Magnetic moments of Fe5SbO8 (C2)

The starting structure is that of Co5SbO8 (R-3m), with Co replaced by Fe.

VASP relaxed the atoms and the lattice in PBE+U, with PBE PAW potentials (O, Fe_pv, Sb), a 520 eV cutoff, Gaussian smearing of 0.05 eV, U = 5.3 eV on Fe d and 5×5×2 k-points along the computed cell's own vectors. r2SCAN was run once at that geometry, with no U, from the same starting spins. The spins are collinear and spin–orbit coupling is left out, so no moment has an orbital part. An atom's moment is the part within a sphere round it, so the atoms' moments needn't add up to the cell's. In a test, such moments on V to Ni lay typically 0.2 to 0.4 μB from measured ordered moments. In a test, a search of spin orders like the one below ended with antiparallel spins for three in four known antiferromagnets, and with parallel ones for seven in eight ferromagnets.

Computing times, on virtual CPUs of a shared Intel Xeon server
Method | k-points | Work | Runs | Total CPU time
PBE+U (VASP) | 5×5×2 | 1 cell of 28 atoms, relaxed | 16 | 28 h
r2SCAN (VASP) | 5×5×2 | 1 cell of 28 atoms, fixed geometry | 1 | 4.2 h
A total includes any relaxation, mostly from another method's geometry, and further runs for band edges, spin states, other properties or references, whose cells and meshes can differ.

The relaxed crystal lies within 0.1 Å of the higher symmetry C2/m. In a test of crystals so near a higher symmetry, about one in twenty had stopped over 1 meV per atom short of its minimum. The PBE+U formation energy is against the pure elements, each relaxed by the same method but with no U on Fe. It includes the fitted corrections of Wang et al. (2021) that the Materials Project uses: −0.687 eV for each O and −2.256 eV for each Fe. In a test on known compounds, such values lay typically 0.05 eV per atom from measured enthalpies, and over 0.18 in one case of ten. It doesn't show whether the crystal is stable against other compounds.

The crystal is monoclinic (C2). Its 28-atom cell in fractional coordinates:
a, b, c = 6.151, 6.292, 10.607 Å; α, β, γ = 106.94°, 90°, 119.26°
O 0.8819 0.767 0.1105
O 0.6044 0.7595 0.3783
O 0.1549 0.7576 0.3781
O 0.1464 0.3005 0.3771
O 0.3459 0.6995 0.1229
O 0.8973 0.2424 0.1219
O 0.3449 0.2405 0.1217
O 0.6149 0.233 0.3895
O 0.3819 0.767 0.6105
O 0.1044 0.7595 0.8783
O 0.6549 0.7576 0.8781
O 0.6464 0.3005 0.8771
O 0.8459 0.6995 0.6229
O 0.3973 0.2424 0.6219
O 0.8449 0.2405 0.6217
O 0.1149 0.233 0.8895
Fe 0.9604 0.9103 0.3159
Fe 0.252 0.5 0.25
Fe 0.9973 0.4987 0.9994
Fe 0.4986 0.5013 0.0006
Fe 0.5502 0.0897 0.1841
Fe 0.4604 0.9103 0.8159
Fe 0.752 0.5 0.75
Fe 0.4973 0.4987 0.4994
Fe 0.9986 0.5013 0.5006
Fe 0.0502 0.0897 0.6841
Sb 0.0006 0 0
Sb 0.5006 0 0.5

Spin moments in μB, in the same order of atoms:
PBE+U: 0.02 −0.08 −0.02 −0.07 −0.07 −0.02 −0.08 0.02 −0.02 0.08 0.02 0.07 0.07 0.02 0.08 −0.02 3.71 −4.28 3.73 −3.73 3.71 −3.71 4.28 −3.73 3.73 −3.71 0.00 0.00
r2SCAN: 0.06 −0.03 0.05 0.01 0.01 0.05 −0.03 0.06 −0.05 0.06 −0.04 0.01 0.01 −0.04 0.06 −0.05 3.70 −3.76 3.73 −3.70 3.70 −3.65 3.82 −3.70 3.73 −3.65 0.00 0.00

Property | Method and value
Net spin moment of the 28-atom cell | PBE+U gives 0.00 μB, r2SCAN gives 0.34 μB
Formation energy | PBE+U gives −1.684 eV/atom
Volume | PBE+U gives 12.06 Å³ per atom

In PBE+U the state given has antiparallel spins that cancel, and a gap at the computed k-points. Its spins started with sizes of 5 μB on Fe. The cell was doubled to hold this order. The crystal was first relaxed from a start with parallel spins, and two other patterns of signs were then tried at that geometry. The lower lay 85 meV per atom of Fe below the first state, so it was relaxed in its turn and is the one given. The first had parallel spins, with a net moment of 42.20 μB for this cell. An order that wasn't tried may lie lower. The relaxation kept the symmetry of the atoms and their starting spins. Any distortions of under 0.02 Å were then averaged out. The crystal started in the space group R-3m and ended in C2. That change may belong to this one state at 0 K, and need not be seen in a sample. r2SCAN reached another spin state than PBE+U did.